Orthorhombic Al3As2Sb from first principles

This crystal was derived from In3As2Sb (I-4m2; itself made from InAs by substitution) by replacing In by Al, then rearranging the As and Sb atoms into a pattern of space group C2221.

Method
VASP relaxed the cell in PBE, with PBE PAW potentials (Al, As, Sb), a 370 eV cutoff, Gaussian smearing of 0.02 eV. That geometry also served for the hybrid HSE06@PBE (GPAW). A copy was also relaxed with the machine-learned potential PET-OMat-S+D3(BJ).

Computing times, on virtual CPUs of a shared server
Method | k-points | One run
PBE (VASP) | 4×4×4 | not given
HSE06@PBE (GPAW) | 2×2×2 | 2.8 min on 2 CPUs
PET-OMat-S+D3(BJ) | n/a | under 1 s on 1 CPU
One run is the wall time to compute the 12-atom cell from scratch, at fixed geometry with those k-points, plus any analysis of its bands, orbitals and charges, which differs between methods.

Structure
Orthorhombic, C2221 (No. 20), with a = 5.904 Å, b = 17.649 Å, c = 5.900 Å
As 4b (0, 0.7477, 1/4), 4b (0, 0.4152, 1/4)
Sb 4b (0, 0.0862, 1/4)
Al 8c (0.241, 0.3291, 0.017), 4a (0.272, 0, 0)

Properties
Property | Method and value
Band gap (eV) | PBE gives 1.28, HSE06@PBE gives 1.93
Formation energy (eV/atom) | PBE gives −0.360, PET-OMat-S+D3(BJ) gives −0.275
Volume per atom (Å³) | PBE gives 25.62, PET-OMat-S+D3(BJ) gives 24.74
Bulk modulus (GPa) | PET-OMat-S+D3(BJ) gives 66
Harmonic-mean electron mass (m_e) | PBE gives 0.115
Harmonic-mean hole mass (m_e) | PBE gives 0.20

In PBE the gap is direct in this ordered cell; the valence edge is mainly As p and Sb p; the conduction edge is mainly As s and Al s.

Stability
At 0 K, PET-OMat-S+D3(BJ) finds no imaginary vibration in a supercell of 48 atoms.